CsLaCrO4 (P4/nmm)

The starting structure is that of KLaTiO4 (P4/nmm), with Ti replaced by Cr, and K replaced by Cs.

VASP relaxed the atoms and the lattice in PBE+U, with PBE PAW potentials (O, Cr_pv, Cs_sv, La), a 520 eV cutoff, Gaussian smearing of 0.05 eV, U = 3.7 eV on Cr d and 4×4×2 k-points along the computed cell's own vectors. r2SCAN was run once at that geometry, with no U, from the same starting spins. Its potential for Cr has the 3p shell in the core. The spins are collinear and spin–orbit coupling is left out, so no moment has an orbital part. An atom's moment is the part within a sphere round it, so the atoms' moments needn't add up to the cell's. In a test, such moments on V to Ni lay typically 0.2 to 0.4 μB from measured ordered moments. In a test, a search of spin orders like the one below ended with antiparallel spins for three in four known antiferromagnets, and with parallel ones for seven in eight ferromagnets.

Computing times, on virtual CPUs of a shared server
Method | k-points | Work | Runs | Total CPU time
PBE+U (VASP) | 4×4×2 | 1 cell of 28 atoms, relaxed | 14 | 11 h
r2SCAN (VASP) | 4×4×2 | 1 cell of 28 atoms, fixed geometry | 1 | 2.3 h
A total includes any relaxation, mostly from another method's geometry, and further runs for band edges, spin states, other properties or references, whose cells and meshes can differ.

The PBE+U formation energy is against the pure elements, each relaxed by the same method but with no U on Cr. It includes the fitted corrections of Wang et al. (2021) that the Materials Project uses: −0.687 eV for each O and −1.999 eV for each Cr. In a test on known compounds, such values lay typically 0.05 eV per atom from measured enthalpies, and over 0.18 in one case of ten. It doesn't show whether the crystal is stable against other compounds.

The crystal is tetragonal (P4/nmm). Its 28-atom cell in POSCAR format:
CsLaCrO4
1.0
-3.9605 -3.9605 0
-3.9605 3.9605 0
0 0 -14.5001
O Cr Cs La
16 4 4 4
Direct
0 0 0.8001
0.5 0 0.8001
0.5 0 0.1999
0 0 0.1999
0.75 0.25 0.3385
0.75 0.75 0.6615
0.75 0.25 0.0669
0.75 0.75 0.9331
0.5 0.5 0.8001
0 0.5 0.8001
0 0.5 0.1999
0.5 0.5 0.1999
0.25 0.75 0.3385
0.25 0.25 0.6615
0.25 0.75 0.0669
0.25 0.25 0.9331
0.75 0.75 0.7819
0.75 0.25 0.2181
0.25 0.25 0.7819
0.25 0.75 0.2181
0.75 0.25 0.6136
0.75 0.75 0.3864
0.25 0.75 0.6136
0.25 0.25 0.3864
0.75 0.25 0.9029
0.75 0.75 0.0971
0.25 0.75 0.9029
0.25 0.25 0.0971

Spin moments in μB, in the same order of atoms:
PBE+U: 0.00 0.00 0.00 0.00 −0.10 −0.10 −0.01 −0.01 0.00 0.00 0.00 0.00 0.10 0.10 0.01 0.01 2.10 2.10 −2.10 −2.10 −0.01 −0.01 0.01 0.01 0.00 0.00 0.00 0.00
r2SCAN: 0.00 0.00 0.00 0.00 −0.15 −0.15 −0.02 −0.02 0.00 0.00 0.00 0.00 0.15 0.15 0.02 0.02 2.07 2.07 −2.07 −2.07 0.00 0.00 0.00 0.00 0.00 0.00 0.00 0.00

Net spin moment of the 28-atom cell: PBE+U gives 0.00 μB, r2SCAN gives 0.00 μB
Formation energy: PBE+U gives −2.639 eV/atom
Volume: PBE+U gives 16.25 Å³ per atom

In PBE+U the state given has antiparallel spins that cancel, and a gap at the computed k-points. Its spins started with sizes of 4 μB on Cr. The cell was doubled to hold this order. The crystal was first relaxed from a start with parallel spins, and two other patterns of signs were then tried at that geometry. The lower lay 169 meV per atom of Cr below the first state, so it was relaxed in its turn and is the one given. The first had parallel spins, with a net moment of 8.00 μB for this cell. An order that wasn't tried may lie lower. The relaxation kept the symmetry of the atoms and their starting spins. Any distortions of under 0.02 Å were then averaged out.